Orthorhombic EuGe4Si2 from first principles

The starting structure is that of BaGe6 (Cmcm), with Ba replaced by Eu, and the Ge on one of its sites replaced by Si.

VASP relaxed the atoms and the lattice in PBE+U, with PBE PAW potentials (Si, Ge_d, Eu), a 520 eV cutoff, Gaussian smearing of 0.1 eV, U = 6 eV on Eu f and 6×6×2 k-points along the computed cell's own vectors. The spins are collinear and spin–orbit coupling is left out, so no moment has an orbital part. An atom's moment is the part within a sphere round it, so the atoms' moments needn't add up to the cell's. In a test, a search of spin orders like the one below ended with antiparallel spins for three in four known antiferromagnets, and with parallel ones for seven in eight ferromagnets.

Computing times, on virtual CPUs of a shared Intel Xeon server
Method | k-points | Work | Runs | Total CPU time
PBE+U (VASP) | 6×6×2 | 1 cell of 14 atoms, relaxed | 14 | 27 h
A total includes any relaxation, mostly from another method's geometry, and further runs for band edges, spin states, other properties or references, whose cells and meshes can differ.

The PBE+U formation energy is against the pure elements, each relaxed by the same method, and has no fitted corrections. In a test on known compounds, such values lay typically 0.05 eV per atom from measured enthalpies, and over 0.18 in one case of ten. It doesn't show whether the crystal is stable against other compounds.

Property | Method and value
Net spin moment of the 14-atom cell | PBE+U gives 14.27 μB
Formation energy | PBE+U gives −0.106 eV/atom
Volume | PBE+U gives 21.59 Å³ per atom

In PBE+U the state given has parallel spins, and no gap or one of under 0.1 eV. Its spins started with sizes of 7 μB on Eu. The crystal was first relaxed from a start with parallel spins, and two other patterns of signs were then tried at that geometry. The first state is the one given. The nearest other had antiparallel spins that cancel, and lay within 1 meV per atom of Eu of it, above or below. So small a difference leaves the true order open. The relaxation kept the symmetry of the atoms and their starting spins. Any distortions of under 0.02 Å were then averaged out.

The crystal is orthorhombic (Cmcm). Its 14-atom cell in POSCAR format:
EuGe4Si2
1.0
2.3161 -5.3863 0
2.3161 5.3863 0
0 0 12.115
Si Ge Eu
4 8 2
Direct
0.5584 0.4416 0.3477
0.4416 0.5584 0.6523
0.5584 0.4416 0.1523
0.4416 0.5584 0.8477
0.7513 0.2487 0.4558
0.2487 0.7513 0.5442
0.7513 0.2487 0.0442
0.2487 0.7513 0.9558
0.982 0.018 0.3954
0.018 0.982 0.6046
0.982 0.018 0.1046
0.018 0.982 0.8954
0.7226 0.2774 0.75
0.2774 0.7226 0.25

Spin moments in μB, in the same order of atoms:
PBE+U: 0.00 0.00 0.00 0.00 0.00 0.00 0.00 0.00 0.00 0.00 0.00 0.00 6.75 6.75